Relaxed structures: Mg3CrPt12

In Mg3CrPt12, one Mg atom in 6 (site 1 of 2) was replaced by Ca or Zn. All runs used one cell of 32 atoms, in which the atoms and the lattice relaxed.

Mg3CrPt12 (P4/mmm), spin-polarized, relaxed in r2SCAN:
{"group": "P4/mmm", "cell": {"a": 3.916, "c": 15.703}, "sites": [["Cr", "1b", 0, 0, 0.5], ["Mg", "1a", 0, 0, 0], ["Mg", "2g", 0, 0, 0.2499], ["Pt", "1c", 0.5, 0.5, 0], ["Pt", "1d", 0.5, 0.5, 0.5], ["Pt", "2h", 0.5, 0.5, 0.2512], ["Pt", "4i", 0, 0.5, 0.1253], ["Pt", "4i", 0, 0.5, 0.3775]]}

Ca substituting for Mg (site 1 of 2) in Mg3CrPt12 (P4/mmm), 1 in 6, spin-polarized, relaxed in r2SCAN:
{"group": "I4/mmm", "cell": {"a": 5.569, "c": 31.51}, "sites": [["Ca", "2a", 0, 0, 0], ["Cr", "4e", 0, 0, 0.2502], ["Mg", "2b", 0, 0, 0.5], ["Mg", "4e", 0, 0, 0.1253], ["Mg", "4e", 0, 0, 0.3726], ["Pt", "4c", 0, 0.5, 0], ["Pt", "4d", 0, 0.5, 0.25], ["Pt", "8g", 0, 0.5, 0.1266], ["Pt", "16m", 0.2451, 0.2451, 0.4352], ["Pt", "16m", 0.2494, 0.2494, 0.1892]]}

Ca substituting for Mg (site 1 of 2) in Mg3CrPt12 (P4/mmm), 1 in 6, spin-polarized, relaxed in PBEsol:
{"group": "I4/mmm", "cell": {"a": 5.529, "c": 31.295}, "sites": [["Ca", "2a", 0, 0, 0], ["Cr", "4e", 0, 0, 0.2502], ["Mg", "2b", 0, 0, 0.5], ["Mg", "4e", 0, 0, 0.1254], ["Mg", "4e", 0, 0, 0.3728], ["Pt", "4c", 0, 0.5, 0], ["Pt", "4d", 0, 0.5, 0.25], ["Pt", "8g", 0, 0.5, 0.127], ["Pt", "16m", 0.2459, 0.2459, 0.4353], ["Pt", "16m", 0.2495, 0.2495, 0.1903]]}

Zn substituting for Mg (site 1 of 2) in Mg3CrPt12 (P4/mmm), 1 in 6, spin-polarized, relaxed in r2SCAN:
{"group": "I4/mmm", "cell": {"a": 5.534, "c": 31.371}, "sites": [["Cr", "4e", 0, 0, 0.2499], ["Mg", "2b", 0, 0, 0.5], ["Mg", "4e", 0, 0, 0.1252], ["Mg", "4e", 0, 0, 0.3759], ["Pt", "4c", 0, 0.5, 0], ["Pt", "4d", 0, 0.5, 0.25], ["Pt", "8g", 0, 0.5, 0.1253], ["Pt", "16m", 0.2486, 0.2486, 0.0622], ["Pt", "16m", 0.2497, 0.2497, 0.3114], ["Zn", "2a", 0, 0, 0]]}

Zn substituting for Mg (site 1 of 2) in Mg3CrPt12 (P4/mmm), 1 in 6, spin-polarized, relaxed in PBEsol:
{"group": "I4/mmm", "cell": {"a": 5.498, "c": 31.177}, "sites": [["Cr", "4e", 0, 0, 0.2499], ["Mg", "2b", 0, 0, 0.5], ["Mg", "4e", 0, 0, 0.1252], ["Mg", "4e", 0, 0, 0.3757], ["Pt", "4c", 0, 0.5, 0], ["Pt", "4d", 0, 0.5, 0.25], ["Pt", "8g", 0, 0.5, 0.1258], ["Pt", "16m", 0.2487, 0.2487, 0.0623], ["Pt", "16m", 0.2498, 0.2498, 0.3103], ["Zn", "2a", 0, 0, 0]]}
